Relaxed structures: Ba2Sc2O5

In Ba2Sc2O5, every Ba atom was replaced by Ca or Pb. Each began in the structure of Ba2Sc2O5, and the atoms and the lattice relaxed within its symmetry.

Ba2Sc2O5 (P4/mmm), relaxed in r2SCAN+rVV10 (VASP):
{"group": "P4/mmm", "cell": {"a": 4.143, "c": 8.184}, "sites": [["Ba", "1a", 0, 0, 0], ["Ba", "1b", 0, 0, 0.5], ["O", "1c", 0.5, 0.5, 0], ["O", "4i", 0, 0.5, 0.2798], ["Sc", "2h", 0.5, 0.5, 0.2402]]}

Ba2Sc2O5 (P4/mmm), relaxed in mBEEF (VASP):
{"group": "P4/mmm", "cell": {"a": 4.16, "c": 8.305}, "sites": [["Ba", "1a", 0, 0, 0], ["Ba", "1b", 0, 0, 0.5], ["O", "1c", 0.5, 0.5, 0], ["O", "4i", 0, 0.5, 0.2805], ["Sc", "2h", 0.5, 0.5, 0.2394]]}

Ca2Sc2O5 (P4/mmm), unstable to distortion according to a learned potential, relaxed in PBEsol (Quantum ESPRESSO):
{"group": "P4/mmm", "cell": {"a": 3.985, "c": 7.548}, "sites": [["Ca", "1a", 0, 0, 0], ["Ca", "1b", 0, 0, 0.5], ["O", "1c", 0.5, 0.5, 0], ["O", "4i", 0, 0.5, 0.3038], ["Sc", "2h", 0.5, 0.5, 0.258]]}

Ca2Sc2O5 (P4/mmm), unstable to distortion according to a learned potential, relaxed in r2SCAN (VASP):
{"group": "P4/mmm", "cell": {"a": 4.015, "c": 7.604}, "sites": [["Ca", "1a", 0, 0, 0], ["Ca", "1b", 0, 0, 0.5], ["O", "1c", 0.5, 0.5, 0], ["O", "4i", 0, 0.5, 0.3028], ["Sc", "2h", 0.5, 0.5, 0.2578]]}

Ca2Sc2O5 (P4/mmm), unstable to distortion according to a learned potential, relaxed in r2SCAN+rVV10 (VASP):
{"group": "P4/mmm", "cell": {"a": 4.008, "c": 7.562}, "sites": [["Ca", "1a", 0, 0, 0], ["Ca", "1b", 0, 0, 0.5], ["O", "1c", 0.5, 0.5, 0], ["O", "4i", 0, 0.5, 0.3033], ["Sc", "2h", 0.5, 0.5, 0.2588]]}

Ca2Sc2O5 (P4/mmm), unstable to distortion according to a learned potential, relaxed in mBEEF (VASP):
{"group": "P4/mmm", "cell": {"a": 4.026, "c": 7.683}, "sites": [["Ca", "1a", 0, 0, 0], ["Ca", "1b", 0, 0, 0.5], ["O", "1c", 0.5, 0.5, 0], ["O", "4i", 0, 0.5, 0.302], ["Sc", "2h", 0.5, 0.5, 0.2568]]}

Pb2Sc2O5 (P4/mmm), unstable to distortion according to a learned potential, relaxed in PBEsol (Quantum ESPRESSO):
{"group": "P4/mmm", "cell": {"a": 4.063, "c": 7.905}, "sites": [["O", "1c", 0.5, 0.5, 0], ["O", "4i", 0, 0.5, 0.2883], ["Pb", "1a", 0, 0, 0], ["Pb", "1b", 0, 0, 0.5], ["Sc", "2h", 0.5, 0.5, 0.2464]]}

Pb2Sc2O5 (P4/mmm), unstable to distortion according to a learned potential, relaxed in r2SCAN (VASP):
{"group": "P4/mmm", "cell": {"a": 4.093, "c": 7.968}, "sites": [["O", "1c", 0.5, 0.5, 0], ["O", "4i", 0, 0.5, 0.2876], ["Pb", "1a", 0, 0, 0], ["Pb", "1b", 0, 0, 0.5], ["Sc", "2h", 0.5, 0.5, 0.2464]]}

Pb2Sc2O5 (P4/mmm), unstable to distortion according to a learned potential, relaxed in r2SCAN+rVV10 (VASP):
{"group": "P4/mmm", "cell": {"a": 4.078, "c": 7.877}, "sites": [["O", "1c", 0.5, 0.5, 0], ["O", "4i", 0, 0.5, 0.2893], ["Pb", "1a", 0, 0, 0], ["Pb", "1b", 0, 0, 0.5], ["Sc", "2h", 0.5, 0.5, 0.2483]]}

Pb2Sc2O5 (P4/mmm), unstable to distortion according to a learned potential, relaxed in mBEEF (VASP):
{"group": "P4/mmm", "cell": {"a": 4.099, "c": 8.051}, "sites": [["O", "1c", 0.5, 0.5, 0], ["O", "4i", 0, 0.5, 0.2885], ["Pb", "1a", 0, 0, 0], ["Pb", "1b", 0, 0, 0.5], ["Sc", "2h", 0.5, 0.5, 0.246]]}

Pb2Sc2O5 (P4/mmm), held on the lattice of Ba2Sc2O5, relaxed in HSE06 (VASP):
{"group": "P4/mmm", "cell": {"a": 4.139, "c": 8.232}, "sites": [["O", "1c", 0.5, 0.5, 0], ["O", "4i", 0, 0.5, 0.2853], ["Pb", "1a", 0, 0, 0], ["Pb", "1b", 0, 0, 0.5], ["Sc", "2h", 0.5, 0.5, 0.242]]}

Pb2Sc2O5 (P4/mmm), held on the lattice of Ba2Sc2O5, relaxed in PBEsol (Quantum ESPRESSO):
{"group": "P4/mmm", "cell": {"a": 4.122, "c": 8.169}, "sites": [["O", "1c", 0.5, 0.5, 0], ["O", "4i", 0, 0.5, 0.2863], ["Pb", "1a", 0, 0, 0], ["Pb", "1b", 0, 0, 0.5], ["Sc", "2h", 0.5, 0.5, 0.2425]]}

Pb2Sc2O5 (P4/mmm), held on the lattice of Ba2Sc2O5, relaxed in r2SCAN (VASP):
{"group": "P4/mmm", "cell": {"a": 4.152, "c": 8.228}, "sites": [["O", "1c", 0.5, 0.5, 0], ["O", "4i", 0, 0.5, 0.2856], ["Pb", "1a", 0, 0, 0], ["Pb", "1b", 0, 0, 0.5], ["Sc", "2h", 0.5, 0.5, 0.2426]]}

Pb2Sc2O5 (P4/mmm), held on the lattice of Ba2Sc2O5, relaxed in r2SCAN+rVV10 (VASP):
{"group": "P4/mmm", "cell": {"a": 4.143, "c": 8.184}, "sites": [["O", "1c", 0.5, 0.5, 0], ["O", "4i", 0, 0.5, 0.2875], ["Pb", "1a", 0, 0, 0], ["Pb", "1b", 0, 0, 0.5], ["Sc", "2h", 0.5, 0.5, 0.2439]]}

Pb2Sc2O5 (P4/mmm), held on the lattice of Ba2Sc2O5, relaxed in mBEEF (VASP):
{"group": "P4/mmm", "cell": {"a": 4.16, "c": 8.304}, "sites": [["O", "1c", 0.5, 0.5, 0], ["O", "4i", 0, 0.5, 0.2864], ["Pb", "1a", 0, 0, 0], ["Pb", "1b", 0, 0, 0.5], ["Sc", "2h", 0.5, 0.5, 0.2422]]}
